Relaxed structures: CsInBr2

In CsInBr2, a fraction x of the Cs atoms was replaced by Rb. Every composition used one cell of 8 atoms with 2 of these sites, and the atoms and the lattice relaxed.

CsInBr2 (C2/c), relaxed in optPBE-vdW (VASP):
{"group": "C2/c", "cell": {"a": 10.357, "b": 9.758, "c": 8.387, "beta": 124.61}, "sites": [["Br", "8f", 0.2109, 0.416, 0.7333], ["Cs", "4e", 0, 0.1313, 0.75], ["In", "4e", 0, 0.3669, 0.25]]}

CsInBr2 (C2/c), relaxed in HSE06 (VASP) (doubtful: it relaxed to a cell whose proportions differ from the given one's by over 8%):
{"group": "C2/c", "cell": {"a": 10.164, "b": 10.273, "c": 8.399, "beta": 124.08}, "sites": [["Br", "8f", 0.2085, 0.4153, 0.7368], ["Cs", "4e", 0, 0.1317, 0.75], ["In", "4e", 0, 0.3849, 0.25]]}

CsRbIn2Br4 (C2), relaxed in PBEsol (VASP):
{"group": "C2", "cell": {"a": 9.977, "b": 9.41, "c": 8.092, "beta": 124.8}, "sites": [["Br", "4c", 0.2079, 0.4161, 0.4793], ["Br", "4c", 0.211, 0.5832, 0.9924], ["Cs", "2a", 0, 0.8735, 0], ["In", "2a", 0, 0.3621, 0], ["In", "2b", 0, 0.634, 0.5], ["Rb", "2b", 0, 0.1319, 0.5]]}

CsRbIn2Br4 (C2), relaxed in optPBE-vdW (VASP):
{"group": "C2", "cell": {"a": 10.02, "b": 9.743, "c": 8.39, "beta": 124.9}, "sites": [["Br", "4c", 0.2184, 0.4031, 0.4817], ["Br", "4c", 0.2224, 0.5966, 0.9968], ["Cs", "2a", 0, 0.8745, 0], ["In", "2a", 0, 0.3691, 0], ["In", "2b", 0, 0.6269, 0.5], ["Rb", "2b", 0, 0.1302, 0.5]]}

CsRbIn2Br4 (C2), relaxed in HSE06 (VASP) (doubtful: it relaxed to a cell whose proportions differ from the given one's by over 8%):
{"group": "C2", "cell": {"a": 10.046, "b": 9.975, "c": 8.401, "beta": 124.87}, "sites": [["Br", "4c", 0.2095, 0.4113, 0.4841], ["Br", "4c", 0.2171, 0.5886, 0.0005], ["Cs", "2a", 0, 0.8721, 0], ["In", "2a", 0, 0.379, 0], ["In", "2b", 0, 0.6187, 0.5], ["Rb", "2b", 0, 0.1305, 0.5]]}

RbInBr2 (C2/c), relaxed in PBEsol (VASP):
{"group": "C2/c", "cell": {"a": 9.68, "b": 9.295, "c": 8.082, "beta": 125.13}, "sites": [["Br", "8f", 0.2191, 0.4072, 0.7405], ["In", "4e", 0, 0.3641, 0.25], ["Rb", "4e", 0, 0.1289, 0.75]]}

RbInBr2 (C2/c), relaxed in optPBE-vdW (VASP) (doubtful: it relaxed to a cell whose proportions differ from the given one's by over 8%):
{"group": "C2/c", "cell": {"a": 9.68, "b": 9.642, "c": 8.338, "beta": 125.01}, "sites": [["Br", "8f", 0.2386, 0.3847, 0.7436], ["In", "4e", 0, 0.3739, 0.25], ["Rb", "4e", 0, 0.1264, 0.75]]}

RbInBr2 (C2/c), relaxed in HSE06 (VASP) (doubtful: it relaxed to a cell whose proportions differ from the given one's by over 8%):
{"group": "C2/c", "cell": {"a": 9.825, "b": 9.727, "c": 8.337, "beta": 125.11}, "sites": [["Br", "8f", 0.2209, 0.4053, 0.7462], ["In", "4e", 0, 0.3764, 0.25], ["Rb", "4e", 0, 0.1282, 0.75]]}
